Computed properties of Hf3SiO4 (Imm2)

Hf3SiO4 was derived from Ti3SnO4 (Imm2; itself made from TiO by substitution) by replacing Sn by Si, then replacing Ti by Hf.

The geometry is from PBEsol (VASP, 520 eV cutoff) under symmetry constraints. Values from the machine-learned potential PET-OMat-S follow a separate relaxation.

Computing times, on virtual CPUs of a shared server
Method | k-points | One run
PBEsol (VASP) | 13×13×13 | 2.7 min on 4 CPUs
r2SCAN (VASP) | 13×13×13 | 3.1 min on 12 CPUs
PET-OMat-S | n/a | under 1 s on 1 CPU
One run is the wall time to compute the 8-atom cell from scratch, at fixed geometry with those k-points, plus any analysis of its bands, orbitals and charges, which differs between methods.

A machine-learned potential finds that this structure, once disturbed, distorts and gains at least 240 meV per atom. The density of states is a broadened average over interpolated bands, and can be 20% or more from the value at the Fermi level itself.

{"space_group": "Imm2 (No. 44)", "abc_angstrom": [2.92, 12.577, 5.28], "angles": [90, 90, 90], "sites": [["O", "4d", 0, 0.1361, 0.9546], ["O", "4d", 0, 0.3497, 0.9617], ["Hf", "2b", 0, 0.5, 0.4563], ["Hf", "4d", 0, 0.2514, 0.2935], ["Si", "2a", 0, 0, 0.4573]]}

Method | Formation energy (eV/atom) | Volume per atom (Å³) | Density of states at E_F (states/eV per atom)
PBEsol | −2.189 | 12.12 | 0.37
PET-OMat-S | n/a | 12.74 | n/a

It has no band gap in PBEsol, and the states at the Fermi level are mainly Hf d.

At 0 K, PET-OMat-S finds it unstable, with imaginary vibration at the zone centre (down to 198i cm⁻¹).